Relaxed structures: NiAgCu2

Biaxial strain was applied to NiAgCu2 in the (010) plane. Positive strain is tensile. Indices refer to the conventional cell of the ordered crystal (P21/m). On the hexagonal axes of the simpler crystal in which Ni and Cu aren't told apart, (010) is of the type {11-20}. The atoms and the rest of the lattice relaxed, so that the only stress is the imposed one.

NiAgCu2 (P21/m), -1% biaxial strain in the (010) plane, relaxed in PBEsol (VASP):
{"group": "P2_1/m", "cell": {"a": 4.5, "b": 2.668, "c": 8.411, "beta": 100.5}, "sites": [["Ag", "2e", 0.2514, 0.25, 0.0019], ["Cu", "2e", 0.0057, 0.25, 0.2654], ["Cu", "2e", 0.2541, 0.75, 0.5009], ["Ni", "2e", 0.4929, 0.25, 0.7341]]}

NiAgCu2 (P21/m), -2% biaxial strain in the (010) plane, relaxed in PBEsol (VASP):
{"group": "P2_1/m", "cell": {"a": 4.455, "b": 2.699, "c": 8.326, "beta": 100.5}, "sites": [["Ag", "2e", 0.2513, 0.25, 0.0017], ["Cu", "2e", 0.0067, 0.25, 0.2654], ["Cu", "2e", 0.2538, 0.75, 0.5008], ["Ni", "2e", 0.4917, 0.25, 0.7342]]}

NiAgCu2 (P21/m), -3% biaxial strain in the (010) plane, relaxed in PBEsol (VASP):
{"group": "P2_1/m", "cell": {"a": 4.41, "b": 2.735, "c": 8.241, "beta": 100.5}, "sites": [["Ag", "2e", 0.2512, 0.25, 0.0014], ["Cu", "2e", 0.0083, 0.25, 0.2654], ["Cu", "2e", 0.2538, 0.75, 0.5007], ["Ni", "2e", 0.4903, 0.25, 0.7342]]}

NiAgCu2 (P21/m), -3% biaxial strain in the (010) plane, other dimensions held, relaxed in PBEsol (VASP):
{"group": "P2_1/m", "cell": {"a": 4.41, "b": 2.639, "c": 8.241, "beta": 100.5}, "sites": [["Ag", "2e", 0.2511, 0.25, 0.0014], ["Cu", "2e", 0.0061, 0.25, 0.265], ["Cu", "2e", 0.2532, 0.75, 0.5007], ["Ni", "2e", 0.4926, 0.25, 0.7345]]}
